SrCaV2O7 (C2)

SrCaV2O7 was built from Ca2V2O7 (C2/m) by replacing 50% of the Ca by Cd in an ordered pattern, then replacing Cd by Sr.

The geometry is from HSE06 (our DFT code, 420 eV cutoff) under symmetry constraints. Values from r2SCAN (our DFT code) and the machine-learned potential PET-OMAD-S follow a separate relaxation.

Computing times, on virtual CPUs of a shared AMD EPYC server
Method | k-points | One run
HSE06 (our DFT code) | 3×3×3 | 89 s on 1 CPU
r2SCAN (our DFT code) | 5×5×6 | 2.5 min on 1 CPU
r2SCAN+D3(BJ)-ATM (our DFT code) | 5×5×6 | 69 s on 1 CPU
r2SCANh (our DFT code) | 3×3×3 | 2 min on 1 CPU
HSE06+BSE (VASP) | 4×4×5 | not given
PET-OMAD-S | n/a | under 1 s on 1 CPU
One run is the wall time to compute the 11-atom cell from scratch, at fixed geometry with those k-points, plus any analysis of its bands, orbitals and charges, which differs between methods. Semilocal runs correct the energies, forces and stresses of HSE06 (our DFT code) and r2SCANh (our DFT code) for a coarse k-mesh, and a single run's time leaves them out. The time of a method with +BSE in its name includes its semilocal bands and screening, but not the run whose gap it borrows.

The HSE06 k-mesh is coarse, which can put its gap about 0.05 eV off.

The crystal is monoclinic (C2). Its primitive cell in fractional coordinates:
a, b, c = 6.026, 6.026, 4.959 Å; α, β, γ = 97.22°, 97.22°, 103.85°
O 0.971 0.029 0.5
O 0.3755 0.3737 0.7076
O 0.6263 0.6245 0.2924
O 0.1138 0.394 0.2191
O 0.9276 0.6308 0.7639
O 0.606 0.8862 0.7809
O 0.3692 0.0724 0.2361
Sr 0.7031 0.2969 0
Ca 0.3115 0.6885 0
V 0.2162 0.2202 0.413
V 0.7798 0.7838 0.587

Sr has 6 O at 2.47 to 2.63 Å; Ca has 6 O at 2.36 to 2.38 Å; V has 4 O at 1.67 to 1.78 Å.

Property | Method and value
Band gap (eV) | HSE06 gives 5.00, r2SCAN gives 3.69
Formation energy (eV/atom) | HSE06 gives −2.883, r2SCAN gives −3.014
Volume per atom (Å³) | HSE06 gives 15.56, r2SCAN gives 15.47, PET-OMAD-S gives 15.31
Bulk modulus (GPa) | HSE06 gives 71, r2SCAN gives 70, PET-OMAD-S gives 68
Harmonic-mean hole mass (m_e) | r2SCAN gives 3.18
Shear modulus (GPa) | HSE06 gives 29, r2SCAN gives 27, PET-OMAD-S gives 26

In HSE06 the gap is indirect. TASK in the program GPAW has no result, as it didn't converge within the allowed steps. Excitons were added by the Bethe-Salpeter equation (HSE06+BSE, in VASP), on PBEsol bands moved rigidly to the gap of HSE06. In tests, such excitons' binding energies lay up to 35% above those of published calculations. The ions are held still. In a polar crystal their screening weakens the real binding, at times severalfold if it is well under 1 eV. The equation's k-mesh and limited bands can put its refractive index 5% off, or 10% near the absorption edge. HSE06's gap is often 1 to 3 eV too narrow in a wide-gap crystal, and about 1 eV in a thin film, which puts the excitons too low by as much, and an index up to 15% too high. In HSE06+BSE, the lowest direct exciton's binding energy is 2.24 eV, the lowest bright exciton's energy is 3.47 eV and the mean refractive index at 589 nm is 1.96. The binding energy counts from the smallest direct gap, and that exciton is dark or weak.

At 0 K, PBEsol in our DFT code finds no imaginary vibration at the zone centre.